Relaxed structures: Y8C4Bi

One point defect at a time was put into Y8C4Bi: C vacancy (site 1 of 2); C vacancy (site 2 of 2). The perfect cell has 26 atoms. Its lattice was held, and the atoms relaxed.

A neutral C vacancy (site 1 of 2) in Y8C4Bi (C2/m), 26-atom cell, relaxed in r2SCAN:
25
Lattice="0 -7.2883 0 8.7721 1.8221 0.0032 0.9519 -1.8221 9.0364" pbc="T T T"
Bi 8.761 -5.451 0.006
Bi 8.775 -1.834 0.059
Y 3.07 -5.481 0.615
Y 3.04 -1.804 0.592
C 4.5 -3.625 1.508
C 4.535 -0.013 1.498
Y 5.964 -5.464 2.433
Y 5.891 -1.824 2.357
Y 9.069 -3.741 3.052
Y 9.068 0.082 3.063
Y 3.244 -7.291 3.709
Y 3.228 -3.648 3.703
C 7.791 -5.471 4.127
C 1.89 -5.461 4.891
C 1.907 -1.832 4.892
Y 6.504 -3.693 5.37
Y 6.492 0.055 5.375
Y 0.721 -7.293 5.998
Y 0.853 -3.642 6.116
Y 3.745 -5.462 6.646
Y 3.771 -1.824 6.619
C 5.187 -3.645 7.447
C 5.164 -7.279 7.457
Y 6.635 -5.463 8.411
Y 6.658 -1.82 8.376

A neutral C vacancy (site 1 of 2) in Y8C4Bi (C2/m), 26-atom cell, relaxed in PBEsol:
25
Lattice="0 -7.1977 0 8.6455 1.7994 0.0004 0.9353 -1.7994 8.9233" pbc="T T T"
Bi 8.642 -1.808 0.041
Y 3.012 -5.411 0.614
Y 2.987 -1.785 0.597
C 4.438 -3.581 1.5
C 4.462 -0.015 1.494
Y 5.837 -1.8 2.311
Y 5.898 -5.398 2.365
Y 8.941 -3.689 3.012
Y 8.937 0.084 3.016
Y 3.212 -7.201 3.672
Y 3.211 -3.599 3.664
C 7.67 -5.399 4.082
C 1.87 -5.39 4.811
C 1.878 -1.81 4.81
Y 6.386 -3.648 5.296
Y 6.375 0.053 5.3
Y 0.707 -7.202 5.928
Y 0.81 -3.597 5.999
Y 3.666 -5.396 6.588
Y 3.686 -1.8 6.567
C 5.106 -7.192 7.373
C 5.12 -3.599 7.364
Y 6.551 -5.396 8.3
Y 6.568 -1.801 8.279
Bi 9.57 -7.189 8.917

A neutral C vacancy (site 2 of 2) in Y8C4Bi (C2/m), 26-atom cell, relaxed in r2SCAN:
25
Lattice="0 -7.2883 0 8.7721 1.8221 0.0032 0.9519 -1.8221 9.0364" pbc="T T T"
Y 3 -1.758 0.549
Y 2.991 -5.534 0.556
C 4.47 0.005 1.503
Y 5.986 -5.528 2.493
Y 5.972 -1.766 2.506
Y 9.009 -3.634 3.059
Y 9.037 -0.012 3.074
Y 3.238 -7.286 3.683
Y 3.175 -3.648 3.79
C 7.801 -5.484 4.128
C 7.781 -1.805 4.147
C 1.932 -5.45 4.913
C 1.957 -1.84 4.923
Y 6.49 -3.65 5.283
Y 6.544 0.004 5.349
Y 0.729 -7.287 5.955
Y 0.712 -3.647 5.989
Y 3.752 -5.471 6.62
Y 3.8 -1.815 6.586
C 5.198 -7.256 7.523
C 5.204 -3.674 7.514
Y 6.676 -5.463 8.358
Y 6.672 -1.825 8.455
Bi 0.973 -9.103 9.029
Bi 0.96 -5.465 9.012

A neutral C vacancy (site 2 of 2) in Y8C4Bi (C2/m), 26-atom cell, relaxed in PBEsol:
25
Lattice="0 -7.1977 0 8.6455 1.7994 0.0004 0.9353 -1.7994 8.9233" pbc="T T T"
Y 2.948 -5.456 0.549
Y 2.954 -1.741 0.541
C 4.389 0.005 1.484
Y 5.912 -5.46 2.431
Y 5.9 -1.743 2.438
Y 8.883 -3.587 3.018
Y 8.9 -0.013 3.024
Y 3.198 -7.198 3.648
Y 3.139 -3.599 3.735
C 7.678 -5.41 4.082
C 7.658 -1.788 4.098
C 1.909 -5.381 4.833
C 1.927 -1.818 4.848
Y 6.372 -3.606 5.217
Y 6.427 0.002 5.276
Y 0.709 -7.196 5.886
Y 0.694 -3.602 5.915
Y 3.718 -1.793 6.532
Y 3.681 -5.403 6.556
C 5.15 -7.168 7.439
C 5.15 -3.626 7.432
Y 6.592 -5.394 8.262
Y 6.594 -1.803 8.343
Bi 0.954 -8.989 8.916
Bi 0.939 -5.399 8.903
